Crystal record: LiAg2 (P-3m1)

The starting structure is that of Ag (Fm-3m), with 1/3 of the Ag replaced by Li in one ordered arrangement.

How was it computed?
The geometry is from PBE (GPAW, 550 eV cutoff) under symmetry constraints. Values from the machine-learned potential PET-OMat-S and PBE+D3(BJ) (VASP) follow a separate relaxation.

Computing times, on virtual CPUs of a shared server
Method | k-points | One run
PBE (GPAW) | 16×16×6 | 64 s on 2 CPUs
PBE+D3(BJ) (VASP) | 16×16×6 | not given
r2SCAN (Quantum ESPRESSO) | 16×16×6 | not given
PET-OMat-S | n/a | under 1 s on 1 CPU
One run is the wall time to compute the 3-atom cell from scratch, at fixed geometry with those k-points, plus any analysis of its bands, orbitals and charges, which differs between methods.

The density of states is a broadened average over interpolated bands, and can be 20% or more from the value at the Fermi level itself. The Fermi velocity is from interpolated bands, which at times puts it 10 to 20% too low.

Where are the atoms?
The crystal is trigonal (P-3m1). Its primitive cell in POSCAR format:
LiAg2
1.0
1.4605 -2.5296 0
1.4605 2.5296 0
0 0 6.8978
Li Ag
1 2
Direct
0 0 0
0.3333 0.6667 0.6783
0.6667 0.3333 0.3217

What does the calculation predict?
Property | Method and value
Formation energy (eV/atom) | PBE gives −0.127, PET-OMat-S gives −0.128, PBE+D3(BJ) gives −0.131
Volume per atom (Å³) | PBE gives 16.99, PET-OMat-S gives 16.89, PBE+D3(BJ) gives 15.79
Bulk modulus (GPa) | PET-OMat-S gives 57
Density of states at E_F (states/eV per atom) | PBE gives 0.30, PBE+D3(BJ) gives 0.28
Highest phonon at Γ (cm⁻¹) | PBE gives 349, PET-OMat-S gives 359
Mean Fermi velocity (10⁵ m/s) | PBE gives 10.9, PBE+D3(BJ) gives 11.2

It has no band gap in PBE, and the states at the Fermi level are mainly Ag p and Ag d.

What is known of its stability?
At 0 K, PBE finds no imaginary vibration at the zone centre.